Relaxed structures: GeSiCSn

Superlattices of GeSiCSn and GeNbCSn were built with (0001) interfaces. Each has n planes of Si and then n of Nb, and n was varied. Indices refer to the conventional cell of the ordered crystal (P3m1). Each stands free: its atoms and lattice relaxed, so the two kinds of layer share one in-plane lattice. The two pure crystals are given unstrained, in the same structure.

Ge2NbSiC2Sn2 (P3m1), 2 + 2 superlattice, unstable to distortion according to a learned potential, relaxed in PBEsol (VASP):
{"group": "P3m1", "cell": {"a": 3.617, "c": 26.465}, "sites": [["C", "1a", 0, 0, 0.2549], ["C", "1a", 0, 0, 0.5182], ["C", "1a", 0, 0, 0.7552], ["C", "1a", 0, 0, 0.9891], ["Ge", "1b", "1/3", "2/3", 0.1252], ["Ge", "1b", "1/3", "2/3", 0.3885], ["Ge", "1b", "1/3", "2/3", 0.6277], ["Ge", "1b", "1/3", "2/3", 0.8656], ["Nb", "1a", 0, 0, 0.0683], ["Nb", "1a", 0, 0, 0.3318], ["Si", "1a", 0, 0, 0.5887], ["Si", "1a", 0, 0, 0.8266], ["Sn", "1b", "1/3", "2/3", 0.2285], ["Sn", "1b", "1/3", "2/3", 0.488], ["Sn", "1b", "1/3", "2/3", 0.7271], ["Sn", "1b", "1/3", "2/3", 0.9668]]}
